Relaxed structures: Co2PtCu

In Co2PtCu, every Cu atom was replaced by Mn, Ni or Pd. Each began in the structure of Co2PtCu, and the atoms and the lattice relaxed within its symmetry.

Co2PtCu (Pmmm), spin-polarized, relaxed in LDA (our DFT code):
{"group": "Pmmm", "cell": {"a": 2.577, "b": 3.593, "c": 5.011}, "sites": [["Co", "2t", 0.5, 0.5, 0.233], ["Cu", "1a", 0, 0, 0], ["Pt", "1c", 0, 0, 0.5]]}

Co2PtCu (Pmmm), spin-polarized, relaxed in SOGGA (VASP):
{"group": "Pmmm", "cell": {"a": 2.586, "b": 3.63, "c": 5.048}, "sites": [["Co", "2t", 0.5, 0.5, 0.2351], ["Cu", "1a", 0, 0, 0], ["Pt", "1c", 0, 0, 0.5]]}

Co2PtCu (Pmmm), spin-polarized, relaxed in r2SCAN (our DFT code):
{"group": "Pmmm", "cell": {"a": 2.602, "b": 3.766, "c": 5.061}, "sites": [["Co", "2t", 0.5, 0.5, 0.2409], ["Cu", "1a", 0, 0, 0], ["Pt", "1c", 0, 0, 0.5]]}

Co2PtMn (Pmmm), spin-polarized, not the ground state, relaxed in LDA (our DFT code) (doubtful):
{"group": "Pmmm", "cell": {"a": 2.532, "b": 3.434, "c": 5.117}, "sites": [["Co", "2t", 0.5, 0.5, 0.225], ["Mn", "1a", 0, 0, 0], ["Pt", "1c", 0, 0, 0.5]]}

Co2PtMn (Pmmm), spin-polarized, not the ground state, relaxed in SOGGA (VASP) (doubtful):
{"group": "Pmmm", "cell": {"a": 2.583, "b": 3.408, "c": 5.196}, "sites": [["Co", "2t", 0.5, 0.5, 0.2286], ["Mn", "1a", 0, 0, 0], ["Pt", "1c", 0, 0, 0.5]]}

Co2PtMn (Pmmm), spin-polarized, not the ground state, relaxed in r2SCAN (our DFT code) (doubtful):
{"group": "Pmmm", "cell": {"a": 2.666, "b": 3.861, "c": 5.094}, "sites": [["Co", "2t", 0.5, 0.5, 0.2342], ["Mn", "1a", 0, 0, 0], ["Pt", "1c", 0, 0, 0.5]]}

Co2PtNi (Pmmm), spin-polarized, relaxed in SOGGA (VASP) (doubtful):
{"group": "Pmmm", "cell": {"a": 2.571, "b": 3.572, "c": 5.061}, "sites": [["Co", "2t", 0.5, 0.5, 0.2314], ["Ni", "1a", 0, 0, 0], ["Pt", "1c", 0, 0, 0.5]]}

Co2PtPd (Pmmm), held on the lattice of Co2PtCu, spin-polarized, relaxed in PBEsol (VASP):
{"group": "Pmmm", "cell": {"a": 2.595, "b": 3.643, "c": 5.061}, "sites": [["Co", "2t", 0.5, 0.5, 0.2501], ["Pd", "1a", 0, 0, 0], ["Pt", "1c", 0, 0, 0.5]]}
